Relaxed structures: Au3Ag3In2

In Au3Ag3In2, a fraction x of the Ag atoms was replaced by Bi. Every composition used one cell of 16 atoms with 6 of these sites, and the atoms and the lattice relaxed.

Au3Ag3In2 (Pmmm), relaxed in PBEsol:
{"group": "Pmmm", "cell": {"a": 4.221, "b": 4.261, "c": 7.93}, "sites": [["Ag", "1a", 0, 0, 0], ["Ag", "2s", 0.5, 0, 0.2488], ["Au", "1c", 0, 0, 0.5], ["Au", "1f", 0.5, 0.5, 0], ["Au", "1h", 0.5, 0.5, 0.5], ["In", "2r", 0, 0.5, 0.2511]]}

Au3Ag3In2 (Pmmm), relaxed in HSE06:
{"group": "Pmmm", "cell": {"a": 4.304, "b": 4.408, "c": 7.824}, "sites": [["Ag", "1a", 0, 0, 0], ["Ag", "2s", 0.5, 0, 0.2498], ["Au", "1c", 0, 0, 0.5], ["Au", "1f", 0.5, 0.5, 0], ["Au", "1h", 0.5, 0.5, 0.5], ["In", "2r", 0, 0.5, 0.2525]]}

Au3Ag3In2 (Pmmm), relaxed in HISS:
{"group": "Pmmm", "cell": {"a": 4.302, "b": 4.406, "c": 7.778}, "sites": [["Ag", "1a", 0, 0, 0], ["Ag", "2s", 0.5, 0, 0.2498], ["Au", "1c", 0, 0, 0.5], ["Au", "1f", 0.5, 0.5, 0], ["Au", "1h", 0.5, 0.5, 0.5], ["In", "2r", 0, 0.5, 0.2527]]}

Au3Ag2BiIn2 (Fmmm), unstable to distortion according to a learned potential, relaxed in HSE06:
{"group": "Fmmm", "cell": {"a": 9.752, "b": 9.951, "c": 13.556}, "sites": [["Ag", "8d", 0.25, 0, 0.25], ["Ag", "8i", 0, 0, 0.1437], ["Au", "8c", 0, 0.25, 0.25], ["Au", "8g", 0.2171, 0, 0], ["Au", "8h", 0, 0.2108, 0], ["Bi", "8i", 0, 0, 0.3787], ["In", "16j", 0.25, 0.25, 0.1219]]}

Au3Ag2BiIn2 (Fmmm), unstable to distortion according to a learned potential, relaxed in HISS:
{"group": "Fmmm", "cell": {"a": 9.802, "b": 10.017, "c": 13.279}, "sites": [["Ag", "8d", 0.25, 0, 0.25], ["Ag", "8i", 0, 0, 0.1438], ["Au", "8c", 0, 0.25, 0.25], ["Au", "8g", 0.218, 0, 0], ["Au", "8h", 0, 0.2103, 0], ["Bi", "8i", 0, 0, 0.3776], ["In", "16j", 0.25, 0.25, 0.122]]}

Au3AgBi2In2 (Pmmm), relaxed in PBEsol:
{"group": "Pmmm", "cell": {"a": 4.625, "b": 4.678, "c": 8.002}, "sites": [["Ag", "1a", 0, 0, 0], ["Au", "1c", 0, 0, 0.5], ["Au", "1f", 0.5, 0.5, 0], ["Au", "1h", 0.5, 0.5, 0.5], ["Bi", "2s", 0.5, 0, 0.2495], ["In", "2r", 0, 0.5, 0.2552]]}

Au3AgBi2In2 (Pmmm), relaxed in HSE06:
{"group": "Pmmm", "cell": {"a": 4.595, "b": 4.647, "c": 8.388}, "sites": [["Ag", "1a", 0, 0, 0], ["Au", "1c", 0, 0, 0.5], ["Au", "1f", 0.5, 0.5, 0], ["Au", "1h", 0.5, 0.5, 0.5], ["Bi", "2s", 0.5, 0, 0.2534], ["In", "2r", 0, 0.5, 0.2538]]}

Au3AgBi2In2 (Pmmm), relaxed in HISS:
{"group": "Pmmm", "cell": {"a": 4.559, "b": 4.633, "c": 8.42}, "sites": [["Ag", "1a", 0, 0, 0], ["Au", "1c", 0, 0, 0.5], ["Au", "1f", 0.5, 0.5, 0], ["Au", "1h", 0.5, 0.5, 0.5], ["Bi", "2s", 0.5, 0, 0.2535], ["In", "2r", 0, 0.5, 0.2541]]}

Au6AgBi5In4 (Fmmm), unstable to distortion according to a learned potential, relaxed in HSE06:
{"group": "Fmmm", "cell": {"a": 9.24, "b": 9.491, "c": 17.046}, "sites": [["Ag", "4a", 0, 0, 0], ["Au", "8e", 0.25, 0.25, 0], ["Au", "8f", 0.25, 0.25, 0.25], ["Au", "8i", 0, 0, 0.26], ["Bi", "4b", 0, 0, 0.5], ["Bi", "16n", 0.2346, 0, 0.1336], ["In", "16m", 0, 0.2495, 0.3681]]}

Au6AgBi5In4 (Fmmm), unstable to distortion according to a learned potential, relaxed in HISS:
{"group": "Fmmm", "cell": {"a": 9.198, "b": 9.439, "c": 17.104}, "sites": [["Ag", "4a", 0, 0, 0], ["Au", "8e", 0.25, 0.25, 0], ["Au", "8f", 0.25, 0.25, 0.25], ["Au", "8i", 0, 0, 0.2602], ["Bi", "4b", 0, 0, 0.5], ["Bi", "16n", 0.2342, 0, 0.1336], ["In", "16m", 0, 0.2491, 0.3679]]}

Au3Bi3In2 (Pmmm), relaxed in PBEsol:
{"group": "Pmmm", "cell": {"a": 4.553, "b": 4.966, "c": 8.354}, "sites": [["Au", "1c", 0, 0, 0.5], ["Au", "1f", 0.5, 0.5, 0], ["Au", "1h", 0.5, 0.5, 0.5], ["Bi", "1a", 0, 0, 0], ["Bi", "2r", 0, 0.5, 0.2673], ["In", "2s", 0.5, 0, 0.2833]]}

Au3Bi3In2 (Pmmm), relaxed in HSE06:
{"group": "Pmmm", "cell": {"a": 4.562, "b": 5.08, "c": 8.423}, "sites": [["Au", "1c", 0, 0, 0.5], ["Au", "1f", 0.5, 0.5, 0], ["Au", "1h", 0.5, 0.5, 0.5], ["Bi", "1a", 0, 0, 0], ["Bi", "2r", 0, 0.5, 0.2661], ["In", "2s", 0.5, 0, 0.2823]]}

Au3Bi3In2 (Pmmm), relaxed in HISS (doubtful: it relaxed to a cell whose proportions differ from the given one's by over 8%):
{"group": "Pmmm", "cell": {"a": 4.64, "b": 4.729, "c": 8.817}, "sites": [["Au", "1c", 0, 0, 0.5], ["Au", "1f", 0.5, 0.5, 0], ["Au", "1h", 0.5, 0.5, 0.5], ["Bi", "1a", 0, 0, 0], ["Bi", "2s", 0.5, 0, 0.284], ["In", "2r", 0, 0.5, 0.2668]]}
